Relaxed structures: LaPt2SnP

Films of LaPt2SnP with (110) faces were cut to different thicknesses. Each has the bulk's composition, and bare surfaces. Indices refer to the conventional cell of the ordered crystal (Cmme). On the tetragonal axes of the simpler crystal in which Sn and La aren't told apart, (110) is of the type {100}. The in-plane lattice was held at the bulk's, and all atoms relaxed.

LaPt2SnP (P4/nmm), relaxed in PBEsol:
{"group": "P4/nmm", "origin": 2, "cell": {"a": 4.458, "c": 10.04}, "sites": [["La", "2c", 0.25, 0.25, 0.2679], ["P", "2b", 0.25, 0.75, 0.5], ["Pt", "2a", 0.25, 0.75, 0], ["Pt", "2c", 0.25, 0.25, 0.5923], ["Sn", "2c", 0.25, 0.25, 0.8573]]}

The (110) surface of LaPt2SnP (P4/nmm), 4.5 Å film, relaxed in r2SCAN:
10
Lattice="10.0573 0 0 0 4.5113 0 0 0 15.2297" pbc="T T F"
Sn 1.459 0.007 6.123
P 5.075 2.263 6.288
Pt 4.143 0.007 6.618
La 7.181 0.007 6.782
Pt 0.396 2.263 6.969
Pt 9.661 0.007 8.261
La 2.876 2.263 8.448
Pt 5.914 2.263 8.612
P 4.982 0.007 8.942
Sn 8.599 2.263 9.106

The (110) surface of LaPt2SnP (P4/nmm), 4.5 Å film, relaxed in PBEsol:
10
Lattice="10.0402 0 0 0 4.4578 0 0 0 15.2297" pbc="T T F"
Sn 1.486 0.007 6.123
P 5.08 2.236 6.298
Pt 4.154 0.007 6.604
La 7.169 0.007 6.817
Pt 0.402 2.236 6.981
Pt 9.638 0.007 8.248
La 2.871 2.236 8.413
Pt 5.886 2.236 8.626
P 4.961 0.007 8.931
Sn 8.555 2.236 9.107

The (110) surface of LaPt2SnP (P4/nmm), 6.7 Å film, relaxed in r2SCAN:
15
Lattice="10.0573 0 0 0 4.5113 0 0 0 17.4595" pbc="T T F"
Sn 1.366 0.009 6.296
P 5.111 2.265 6.355
Pt 4.15 0.009 6.61
La 7.282 0.009 6.571
Pt 0.104 2.265 6.693
Pt 0.018 0.009 8.73
P 5.022 0.009 8.73
La 2.655 2.265 8.73
Pt 5.869 2.265 8.73
Sn 8.575 2.265 8.73
Pt 4.15 0.009 10.85
Pt 0.104 2.265 10.766
La 7.282 0.009 10.888
P 5.111 2.265 11.104
Sn 1.366 0.009 11.164

The (110) surface of LaPt2SnP (P4/nmm), 6.7 Å film, relaxed in PBEsol:
15
Lattice="10.0402 0 0 0 4.4578 0 0 0 17.4595" pbc="T T F"
Sn 1.413 0.009 6.326
P 5.098 2.238 6.37
Pt 4.141 0.009 6.583
La 7.239 0.009 6.631
Pt 0.147 2.238 6.767
Pt 0.016 0.009 8.73
P 4.963 0.009 8.73
La 2.66 2.238 8.73
Pt 5.837 2.238 8.73
Sn 8.513 2.238 8.73
Pt 0.147 2.238 10.692
La 7.239 0.009 10.828
Pt 4.141 0.009 10.876
Sn 1.413 0.009 11.134
P 5.098 2.238 11.089

The (110) surface of LaPt2SnP (P4/nmm), 8.9 Å film, relaxed in r2SCAN:
20
Lattice="10.0573 0 0 0 4.5113 0 0 0 19.6892" pbc="T T F"
Sn 1.5 0.012 6.015
P 5.174 2.267 6.421
Pt 4.216 0.012 6.668
La 7.373 0.012 6.716
Pt 0.241 2.267 6.665
Pt 0.02 0.012 8.363
La 2.69 2.267 8.473
P 5.172 0.012 8.804
Pt 6.022 2.267 8.757
Sn 8.776 2.267 8.964
Sn 1.281 0.012 10.725
Pt 4.035 0.012 10.932
P 4.886 2.267 10.885
La 7.368 0.012 11.217
Pt 10.038 2.267 11.326
Pt 9.816 0.012 13.024
La 2.684 2.267 12.973
Pt 5.841 2.267 13.021
P 4.883 0.012 13.268
Sn 8.557 2.267 13.675

The (110) surface of LaPt2SnP (P4/nmm), 8.9 Å film, relaxed in PBEsol:
20
Lattice="10.0402 0 0 0 4.4578 0 0 0 19.6892" pbc="T T F"
Sn 1.553 0.012 6.042
P 5.188 2.24 6.453
Pt 4.232 0.012 6.679
Pt 0.27 2.241 6.695
La 7.368 0.012 6.769
Pt 0.04 0.012 8.363
La 2.702 2.24 8.49
P 5.159 0.012 8.819
Pt 6.036 2.24 8.77
Sn 8.758 2.24 8.976
Sn 1.282 0.012 10.713
Pt 4.004 0.012 10.919
P 4.881 2.24 10.87
La 7.338 0.012 11.2
Pt 10.001 2.24 11.326
La 2.672 2.24 12.92
Pt 9.77 0.012 12.994
Pt 5.809 2.24 13.01
P 4.852 0.012 13.236
Sn 8.487 2.24 13.648
